Relaxed structures: Zr2CN

The C and N atoms of Zr2CN were arranged in different patterns on the sites that they share. All patterns used one cell of 16 atoms with 8 of these sites, and the atoms and the lattice relaxed.

Zr2CN (Pm), relaxed in LDA (CP2K):
{"group": "Pm", "cell": {"a": 5.417, "b": 3.199, "c": 11.082, "beta": 90.02}, "sites": [["C", "1a", 0.9996, 0, 0.9981], ["C", "1b", 0, 0.5, 0.7479], ["C", "1b", 0.5002, 0.5, 0.2513], ["C", "1b", 0.9998, 0.5, 0.2521], ["N", "1a", 0.0005, 0, 0.5022], ["N", "1a", 0.4995, 0, 0.5023], ["N", "1a", 0.4998, 0, 0.9974], ["N", "1b", 0.5001, 0.5, 0.7478], ["Zr", "1a", 0.2477, 0, 0.6668], ["Zr", "1a", 0.2498, 0, 0.1649], ["Zr", "1a", 0.7503, 0, 0.3368], ["Zr", "1a", 0.7522, 0, 0.8318], ["Zr", "1b", 0.2483, 0.5, 0.9148], ["Zr", "1b", 0.2495, 0.5, 0.4204], ["Zr", "1b", 0.7512, 0.5, 0.5844], ["Zr", "1b", 0.7514, 0.5, 0.0808]]}

Zr2CN (Pnma), relaxed in r2SCAN (VASP):
{"group": "Pnma", "cell": {"a": 11.196, "b": 3.232, "c": 5.565}, "sites": [["C", "4c", 0.1258, 0.25, 0.0002], ["N", "4c", 0.1242, 0.25, 0.5001], ["Zr", "4c", 0.0416, 0.75, 0.2467], ["Zr", "4c", 0.2086, 0.75, 0.7515]]}

Zr2CN (Pnma), relaxed in PBEsol (VASP):
{"group": "Pnma", "cell": {"a": 11.12, "b": 3.211, "c": 5.508}, "sites": [["C", "4c", 0.1254, 0.25, 0.0002], ["N", "4c", 0.1247, 0.25, 0.5], ["Zr", "4c", 0.0416, 0.75, 0.2479], ["Zr", "4c", 0.2085, 0.75, 0.7505]]}

Zr2CN (Pnma), relaxed in LDA (CP2K):
{"group": "Pnma", "cell": {"a": 11.031, "b": 3.185, "c": 5.471}, "sites": [["C", "4c", 0.1254, 0.25, 0.0002], ["N", "4c", 0.1247, 0.25, 0.5], ["Zr", "4c", 0.0416, 0.75, 0.2481], ["Zr", "4c", 0.2085, 0.75, 0.7505]]}

Zr2CN (Pnnm), relaxed in r2SCAN (VASP):
{"group": "Pnnm", "cell": {"a": 5.562, "b": 5.598, "c": 3.234}, "sites": [["C", "2a", 0, 0, 0], ["N", "2d", 0, 0.5, 0.5], ["Zr", "4g", 0.2472, 0.8324, 0.5]]}

Zr2CN (Pnnm), relaxed in PBEsol (VASP):
{"group": "Pnnm", "cell": {"a": 5.504, "b": 5.561, "c": 3.212}, "sites": [["C", "2a", 0, 0, 0], ["N", "2d", 0, 0.5, 0.5], ["Zr", "4g", 0.2479, 0.8323, 0.5]]}

Zr2CN (Pnnm), relaxed in LDA (CP2K):
{"group": "Pnnm", "cell": {"a": 5.465, "b": 5.517, "c": 3.186}, "sites": [["C", "2a", 0, 0, 0], ["N", "2d", 0, 0.5, 0.5], ["Zr", "4g", 0.248, 0.8322, 0.5]]}

Zr2CN (Pmmn), relaxed in r2SCAN (VASP):
{"group": "Pmmn", "origin": 2, "cell": {"a": 3.264, "b": 5.447, "c": 11.308}, "sites": [["C", "4e", 0.25, 0, 0.1292], ["N", "4e", 0.25, 0.5005, 0.6205], ["Zr", "2a", 0.25, 0.25, 0.2967], ["Zr", "2a", 0.25, 0.25, 0.7865], ["Zr", "2b", 0.25, 0.75, 0.4595], ["Zr", "2b", 0.25, 0.75, 0.9575]]}

Zr2CN (Pmmn), relaxed in PBEsol (VASP):
{"group": "Pmmn", "origin": 2, "cell": {"a": 3.244, "b": 5.381, "c": 11.245}, "sites": [["C", "4e", 0.25, 0.5, 0.1291], ["N", "4e", 0.25, 0.5005, 0.6205], ["Zr", "2a", 0.25, 0.25, 0.2973], ["Zr", "2a", 0.25, 0.25, 0.7859], ["Zr", "2b", 0.25, 0.75, 0.4593], ["Zr", "2b", 0.25, 0.75, 0.9578]]}

Zr2CN (Pmmn), relaxed in LDA (CP2K):
{"group": "Pmmn", "origin": 2, "cell": {"a": 3.216, "b": 5.349, "c": 11.152}, "sites": [["C", "4e", 0.25, 0, 0.1291], ["N", "4e", 0.25, 0.5005, 0.6207], ["Zr", "2a", 0.25, 0.25, 0.2973], ["Zr", "2a", 0.25, 0.25, 0.786], ["Zr", "2b", 0.25, 0.75, 0.4592], ["Zr", "2b", 0.25, 0.75, 0.9579]]}
